Relaxed structures: Sc5Te4

One point defect at a time was put into Sc5Te4: Te-on-Sc antisite (12-fold site); He interstitial. The perfect cell has 27 atoms. Its lattice was held, and the atoms relaxed.

Sc5Te4 (I4/m), relaxed in r2SCAN (VASP):
{"group": "I4/m", "cell": {"a": 11.047, "c": 4.051}, "sites": [["Sc", "2a", 0, 0, 0], ["Sc", "8h", 0.1178, 0.8016, 0.5], ["Te", "8h", 0.0686, 0.262, 0]]}

Sc5Te4 (I4/m), relaxed in PBEsol (VASP):
{"group": "I4/m", "cell": {"a": 10.898, "c": 3.963}, "sites": [["Sc", "2a", 0, 0, 0], ["Sc", "8h", 0.1218, 0.8017, 0.5], ["Te", "8h", 0.0642, 0.2649, 0]]}

A neutral Te-on-Sc antisite (12-fold site) in Sc5Te4 (I4/m), 27-atom cell, relaxed in r2SCAN (VASP):
{"group": "I4", "cell": {"a": 11.047, "c": 12.153}, "sites": [["Sc", "2a", 0, 0, 0.3213], ["Sc", "2a", 0, 0, 0.7003], ["Sc", "8c", 0.1113, 0.8113, 0.5061], ["Sc", "8c", 0.117, 0.8119, 0.1426], ["Sc", "8c", 0.1237, 0.7963, 0.8539], ["Te", "2a", 0, 0, 0.9523], ["Te", "8c", 0.0681, 0.3084, 0.0016], ["Te", "8c", 0.0683, 0.2541, 0.3287], ["Te", "8c", 0.0732, 0.2589, 0.6765]]}

A neutral Te-on-Sc antisite (12-fold site) in Sc5Te4 (I4/m), 27-atom cell, relaxed in PBEsol (VASP):
{"group": "I4", "cell": {"a": 10.898, "c": 11.89}, "sites": [["Sc", "2a", 0, 0, 0.3203], ["Sc", "2a", 0, 0, 0.7018], ["Sc", "8c", 0.1149, 0.8123, 0.5058], ["Sc", "8c", 0.1199, 0.8099, 0.1418], ["Sc", "8c", 0.1251, 0.7976, 0.8537], ["Te", "2a", 0, 0, 0.9657], ["Te", "8c", 0.0641, 0.257, 0.3268], ["Te", "8c", 0.0657, 0.3133, 0.0005], ["Te", "8c", 0.0681, 0.2616, 0.6772]]}

A neutral He interstitial in Sc5Te4 (I4/m), 27-atom cell, relaxed in r2SCAN (VASP):
{"group": "I-4", "cell": {"a": 11.047, "c": 12.153}, "sites": [["He", "2c", 0, 0.5, 0.25], ["Sc", "2a", 0, 0, 0], ["Sc", "4e", 0, 0, 0.334], ["Sc", "8g", 0.1165, 0.8004, 0.4981], ["Sc", "8g", 0.117, 0.8006, 0.8343], ["Sc", "8g", 0.1176, 0.8031, 0.1672], ["Te", "8g", 0.0684, 0.2625, 0.6663], ["Te", "8g", 0.0684, 0.2622, 0.0008], ["Te", "8g", 0.0719, 0.258, 0.3339]]}

A neutral He interstitial in Sc5Te4 (I4/m), 27-atom cell, relaxed in PBEsol (VASP):
{"group": "I-4", "cell": {"a": 10.898, "c": 11.89}, "sites": [["He", "2c", 0, 0.5, 0.25], ["Sc", "2a", 0, 0, 0], ["Sc", "4e", 0, 0, 0.3338], ["Sc", "8g", 0.1205, 0.8003, 0.498], ["Sc", "8g", 0.121, 0.8006, 0.8343], ["Sc", "8g", 0.1215, 0.8031, 0.1673], ["Te", "8g", 0.0639, 0.2652, 0.6663], ["Te", "8g", 0.0641, 0.2648, 0.0007], ["Te", "8g", 0.0677, 0.2604, 0.3341]]}
